CuPt2CoAl4 (Cmmm)

CuPt2CoAl4 was built from RuPt2NiAl4 (Cmmm; itself made from RuAl by substitution) by replacing Ru by Cu, then replacing Ni by Co.

VASP relaxed the cell in r2SCAN, with PBE PAW potentials (Al, Co, Cu, Pt), a 500 eV cutoff, Gaussian smearing of 0.1 eV.

Computing times, on virtual CPUs of a shared Intel Xeon server
Method | k-points | One run
r2SCAN (VASP) | 8×8×13 | 5.4 min on 8 CPUs
LAK (VASP) | 8×8×13 | 9 min on 4 CPUs
One run is the wall time to compute the 8-atom cell from scratch, at fixed geometry with those k-points, plus any analysis of its bands, orbitals and charges, which differs between methods.

The properties listed below are for a state with no moment on Co. The density of states is a broadened average over interpolated bands, and can be 20% or more from the value at the Fermi level itself.

Property | r2SCAN
Formation energy (eV/atom) | −0.699
Volume per atom (Å³) | 13.29
Density of states at E_F (states/eV per atom) | 0.39

It has no band gap in r2SCAN, and the states at the Fermi level are mainly Co d and Pt d. The machine-learned potential SevenNet-0 has no result, as it relaxes the parent to another structure.

The crystal is orthorhombic (Cmmm). Its primitive cell in JSON:
{"lattice_angstrom": [[0.0, 3.2028, -5.8728], [0.0, 3.2028, 5.8728], [2.8269, 0.0, 0.0]], "species": ["Al", "Al", "Al", "Al", "Co", "Cu", "Pt", "Pt"], "fractional": [[0.6536, 0.8898, 0.0], [0.1102, 0.3464, 0.0], [0.3464, 0.1102, 0.0], [0.8898, 0.6536, 0.0], [0.0, 0.0, 0.5], [0.5, 0.5, 0.5], [0.7348, 0.2652, 0.5], [0.2652, 0.7348, 0.5]]}